Computed properties of YGaAl2N4 (Cm)

This crystal was modelled from InGaAl2N4 (Cm; itself made from GaAlN2 by substitution) by replacing In by Y.

How was it computed?
PBEsol: plane-wave DFT (VASP), gave the structure
HSE06@PBE: hybrid DFT (GPAW), at the PBEsol geometry
PET-OMat-S: machine-learned potential, relaxed for itself

Computing times, on virtual CPUs of a shared server
Method | k-points | One run
PBEsol (VASP) | 8×5×8 | not given
r2SCAN+rVV10 (VASP) | 8×5×8 | not given
HSE06@PBE (GPAW) | 5×3×5 | 9.4 min on 2 CPUs
PET-OMat-S | n/a | under 1 s on 1 CPU
One run is the wall time to compute the 8-atom cell from scratch, at fixed geometry with those k-points, plus any analysis of its bands, orbitals and charges, which differs between methods.

The HSE06@PBE k-mesh misses a band edge, which was reached by a step of 0.09 eV along the PBEsol bands. In PBEsol, the valence edge lies off the points of symmetry and was only roughly located, which at times puts the hole mass 10% or more off.

Where are the atoms?
data_YGaAl2N4
_symmetry_space_group_name_H-M 'Cm'
_symmetry_Int_Tables_number 8
_cell_length_a 12.025
_cell_length_b 3.285
_cell_length_c 5.68
_cell_angle_alpha 90
_cell_angle_beta 117.61
_cell_angle_gamma 90
loop_
_atom_site_label
_atom_site_fract_x
_atom_site_fract_y
_atom_site_fract_z
N1 0.0423 0 0.3799
N2 0.3124 0 0.2877
N3 0.5563 0 0.8843
N4 0.8295 0 0.8543
Al1 0.4912 0 0.4832
Al2 0.0038 0 0.0074
Ga1 0.7507 0 0.0806
Y1 0.2503 0 0.5923

What is known of its stability?
At 0 K, PBEsol finds no imaginary vibration at the zone centre.

What does the calculation predict?
Property | Method and value
Band gap (eV) | PBEsol gives 2.11, HSE06@PBE gives 3.37
Formation energy (eV/atom) | PBEsol gives −1.140, PET-OMat-S gives −1.072
Volume per atom (Å³) | PBEsol gives 12.43, PET-OMat-S gives 12.77
Bulk modulus (GPa) | PBEsol gives 161, PET-OMat-S gives 148
Harmonic-mean electron mass (m_e) | PBEsol gives 0.242
Harmonic-mean hole mass (m_e) | PBEsol gives 1.73

In PBEsol the gap is indirect; the valence edge is mainly N p.